Relaxed structures: WPt5

In WPt5, a fraction x of the W atoms was replaced by Mo. Every composition used one cell of 12 atoms with 2 of these sites, and the atoms and the lattice relaxed.

WPt5 (P2/m), relaxed in r2SCAN (our DFT code):
{"group": "P2/m", "cell": {"a": 3.922, "b": 3.981, "c": 6.203, "beta": 108.42}, "sites": [["Pt", "1e", 0.5, 0.5, 0], ["Pt", "2m", 0.3426, 0, 0.6849], ["Pt", "2n", 0.1627, 0.5, 0.3256], ["W", "1a", 0, 0, 0]]}

WPt5 (P2/m), relaxed in PBEsol (our DFT code):
{"group": "P2/m", "cell": {"a": 3.901, "b": 3.954, "c": 6.18, "beta": 108.39}, "sites": [["Pt", "1e", 0.5, 0.5, 0], ["Pt", "2m", 0.3417, 0, 0.683], ["Pt", "2n", 0.1632, 0.5, 0.3265], ["W", "1a", 0, 0, 0]]}

WPt5 (P2/m), relaxed in vdW-DF2 (VASP):
{"group": "P2/m", "cell": {"a": 4.071, "b": 4.144, "c": 6.446, "beta": 108.39}, "sites": [["Pt", "1e", 0.5, 0.5, 0], ["Pt", "2m", 0.3444, 0, 0.6886], ["Pt", "2n", 0.1618, 0.5, 0.3238], ["W", "1a", 0, 0, 0]]}

WPt5 (P2/m), relaxed in HSE06 (our DFT code):
{"group": "P2/m", "cell": {"a": 3.908, "b": 3.98, "c": 6.172, "beta": 108.44}, "sites": [["Pt", "1e", 0.5, 0.5, 0], ["Pt", "2m", 0.3432, 0, 0.6863], ["Pt", "2n", 0.1624, 0.5, 0.3249], ["W", "1a", 0, 0, 0]]}

MoWPt10 (C2/m), relaxed in PBEsol (our DFT code):
{"group": "C2/m", "cell": {"a": 7.793, "b": 7.888, "c": 6.187, "beta": 108.37}, "sites": [["Mo", "2a", 0, 0, 0], ["Pt", "4e", 0.25, 0.25, 0], ["Pt", "4i", 0.1701, 0.5, 0.682], ["Pt", "4i", 0.1707, 0, 0.6818], ["Pt", "8j", 0.0818, 0.2501, 0.327], ["W", "2b", 0, 0.5, 0]]}

MoWPt10 (C2/m), relaxed in vdW-DF2 (VASP):
{"group": "C2/m", "cell": {"a": 8.135, "b": 8.265, "c": 6.46, "beta": 108.37}, "sites": [["Mo", "2a", 0, 0, 0], ["Pt", "4e", 0.25, 0.25, 0], ["Pt", "4i", 0.1708, 0.5, 0.6872], ["Pt", "4i", 0.1727, 0, 0.6867], ["Pt", "8j", 0.0812, 0.2502, 0.3247], ["W", "2b", 0, 0.5, 0]]}

MoWPt10 (C2/m), relaxed in HSE06 (our DFT code):
{"group": "C2/m", "cell": {"a": 7.798, "b": 7.933, "c": 6.188, "beta": 108.38}, "sites": [["Mo", "2a", 0, 0, 0], ["Pt", "4e", 0.25, 0.25, 0], ["Pt", "4i", 0.1706, 0.5, 0.6849], ["Pt", "4i", 0.1717, 0, 0.6847], ["Pt", "8j", 0.0814, 0.2499, 0.3255], ["W", "2b", 0, 0.5, 0]]}

MoPt5 (P2/m), relaxed in r2SCAN (our DFT code):
{"group": "P2/m", "cell": {"a": 3.912, "b": 3.959, "c": 6.228, "beta": 108.29}, "sites": [["Mo", "1a", 0, 0, 0], ["Pt", "1e", 0.5, 0.5, 0], ["Pt", "2m", 0.3412, 0, 0.6822], ["Pt", "2n", 0.1635, 0.5, 0.3271]]}

MoPt5 (P2/m), relaxed in PBEsol (our DFT code):
{"group": "P2/m", "cell": {"a": 3.893, "b": 3.933, "c": 6.193, "beta": 108.3}, "sites": [["Mo", "1a", 0, 0, 0], ["Pt", "1e", 0.5, 0.5, 0], ["Pt", "2m", 0.3406, 0, 0.6809], ["Pt", "2n", 0.1637, 0.5, 0.3275]]}

MoPt5 (P2/m), relaxed in HSE06 (our DFT code):
{"group": "P2/m", "cell": {"a": 3.888, "b": 3.955, "c": 6.199, "beta": 108.25}, "sites": [["Mo", "1a", 0, 0, 0], ["Pt", "1e", 0.5, 0.5, 0], ["Pt", "2m", 0.3418, 0, 0.6834], ["Pt", "2n", 0.1629, 0.5, 0.3261]]}
